Relaxed structures: FeCoAl

In FeCoAl, every Al atom was replaced by Ga or In. Each began in the structure of FeCoAl, and the atoms and the lattice relaxed within its symmetry.

FeCoAl (P3m1), spin-polarized, relaxed in LDA (Quantum ESPRESSO):
{"group": "P3m1", "cell": {"a": 3.924, "c": 4.841}, "sites": [["Al", "1b", "1/3", "2/3", 0.6652], ["Al", "1c", "2/3", "1/3", 0.3274], ["Co", "1a", 0, 0, 0.4987], ["Co", "1c", "2/3", "1/3", 0.8337], ["Fe", "1a", 0, 0, 0.0009], ["Fe", "1b", "1/3", "2/3", 0.1562]]}

FeCoGa (P3m1), spin-polarized, relaxed in LDA (Quantum ESPRESSO):
{"group": "P3m1", "cell": {"a": 3.937, "c": 4.868}, "sites": [["Co", "1a", 0, 0, 0.4972], ["Co", "1c", "2/3", "1/3", 0.8289], ["Fe", "1a", 0, 0, 0.9999], ["Fe", "1b", "1/3", "2/3", 0.1628], ["Ga", "1b", "1/3", "2/3", 0.6741], ["Ga", "1c", "2/3", "1/3", 0.3192]]}

FeCoIn (P3m1), spin-polarized, relaxed in LDA (Quantum ESPRESSO):
{"group": "P3m1", "cell": {"a": 4.149, "c": 5.213}, "sites": [["Co", "1a", 0, 0, 0.4914], ["Co", "1c", "2/3", "1/3", 0.8438], ["Fe", "1a", 0, 0, 0.9958], ["Fe", "1b", "1/3", "2/3", 0.1544], ["In", "1b", "1/3", "2/3", 0.6747], ["In", "1c", "2/3", "1/3", 0.3221]]}

FeCoGa (P3m1), held on the lattice of FeCoAl, spin-polarized, relaxed in PBEsol (VASP):
{"group": "P3m1", "cell": {"a": 3.965, "c": 4.893}, "sites": [["Co", "1a", 0, 0, 0.4972], ["Co", "1c", "2/3", "1/3", 0.829], ["Fe", "1a", 0, 0, 0.9996], ["Fe", "1b", "1/3", "2/3", 0.163], ["Ga", "1b", "1/3", "2/3", 0.6736], ["Ga", "1c", "2/3", "1/3", 0.3199]]}

FeCoGa (P3m1), held on the lattice of FeCoAl, spin-polarized, relaxed in LDA (Quantum ESPRESSO):
{"group": "P3m1", "cell": {"a": 3.924, "c": 4.841}, "sites": [["Co", "1a", 0, 0, 0.4974], ["Co", "1c", "2/3", "1/3", 0.8288], ["Fe", "1a", 0, 0, 0], ["Fe", "1b", "1/3", "2/3", 0.1628], ["Ga", "1b", "1/3", "2/3", 0.6737], ["Ga", "1c", "2/3", "1/3", 0.3196]]}
